CrMo7N8 (P3m1)

CrMo7N8 was derived from WMo7N8 (P3m1; itself made from MoN by substitution) by replacing W by Cr.

Method
Structure relaxed by PBE in the program VASP.

Computing times, on virtual CPUs of a shared server
Method | k-points | One run
PBE (VASP) | 6×6×5 | 2.8 min on 4 CPUs
LAK (VASP) | 6×6×5 | 5.6 min on 6 CPUs
One run is the wall time to compute the 16-atom cell from scratch, at fixed geometry with those k-points, plus any analysis of its bands, orbitals and charges, which differs between methods.

The density of states is a broadened average over interpolated bands, and can be 20% or more from the value at the Fermi level itself. The properties listed below are for a state with no moment on Cr.

Structure
The crystal is trigonal (P3m1). Its primitive cell in fractional coordinates:
a, b, c = 5.72, 5.72, 5.606 Å; α, β, γ = 90°, 90°, 120°
N 0.836 0.164 0.7429
N 0.6718 0.8359 0.2537
N 0.1641 0.3282 0.2537
N 0.836 0.6721 0.7429
N 0.3279 0.164 0.7429
N 0.1641 0.8359 0.2537
N 0.6667 0.3333 0.2216
N 0.3333 0.6667 0.7216
Mo 0.5121 0.4879 0.4932
Mo 0.0217 0.5109 0.9943
Mo 0.4891 0.9782 0.9943
Mo 0.5121 0.0243 0.4932
Mo 0.9757 0.4879 0.4932
Mo 0.4891 0.5109 0.9943
Mo 0 0 0.9823
Cr 0 0 0.476

Stability
The machine-learned potential MACE-MPA-0 relaxes the crystal into a higher symmetry, or very nearly so.

Properties
Formation energy (eV/atom): PBE gives −0.428
Volume per atom (Å³): PBE gives 9.93
Density of states within 0.4 eV of E_F (states/eV per atom): PBE gives 0.44

It has no band gap in PBE, and the states at the Fermi level are mainly Mo d and Cr d.